Relaxed structures: SnPtS4

In SnPtS4, every Pt atom was replaced by Zr or Hf. Each began in the structure of SnPtS4, and the atoms and the lattice relaxed within its symmetry.

SnZrS4 (P3m1), relaxed in PBE+D3(BJ) (VASP):
{"group": "P3m1", "cell": {"a": 3.652, "c": 23.235}, "sites": [["S", "1a", 0, 0, 0.0018], ["S", "1a", 0, 0, 0.2526], ["S", "1a", 0, 0, 0.4998], ["S", "1a", 0, 0, 0.7486], ["S", "1b", "1/3", "2/3", 0.1249], ["S", "1b", "1/3", "2/3", 0.6236], ["S", "1c", "2/3", "1/3", 0.3748], ["S", "1c", "2/3", "1/3", 0.8741], ["Sn", "1b", "1/3", "2/3", 0.9379], ["Sn", "1c", "2/3", "1/3", 0.1887], ["Zr", "1b", "1/3", "2/3", 0.4373], ["Zr", "1c", "2/3", "1/3", 0.686]]}

SnHfS4 (P3m1), relaxed in PBE+D3(BJ) (VASP):
{"group": "P3m1", "cell": {"a": 3.633, "c": 23.337}, "sites": [["Hf", "1b", "1/3", "2/3", 0.4374], ["Hf", "1c", "2/3", "1/3", 0.6862], ["S", "1a", 0, 0, 0.0017], ["S", "1a", 0, 0, 0.2524], ["S", "1a", 0, 0, 0.499], ["S", "1a", 0, 0, 0.7478], ["S", "1b", "1/3", "2/3", 0.1247], ["S", "1b", "1/3", "2/3", 0.6246], ["S", "1c", "2/3", "1/3", 0.3758], ["S", "1c", "2/3", "1/3", 0.874], ["Sn", "1b", "1/3", "2/3", 0.9378], ["Sn", "1c", "2/3", "1/3", 0.1885]]}

SnHfS4 (P3m1), held on the lattice of SnPtS4, relaxed in PBE+D3(BJ) (VASP):
{"group": "P3m1", "cell": {"a": 3.606, "c": 21.81}, "sites": [["Hf", "1b", "1/3", "2/3", 0.4371], ["Hf", "1c", "2/3", "1/3", 0.6871], ["S", "1a", 0, 0, 0.0062], ["S", "1a", 0, 0, 0.2553], ["S", "1a", 0, 0, 0.5027], ["S", "1a", 0, 0, 0.7527], ["S", "1b", "1/3", "2/3", 0.1197], ["S", "1b", "1/3", "2/3", 0.6216], ["S", "1c", "2/3", "1/3", 0.3716], ["S", "1c", "2/3", "1/3", 0.8705], ["Sn", "1b", "1/3", "2/3", 0.9381], ["Sn", "1c", "2/3", "1/3", 0.1874]]}
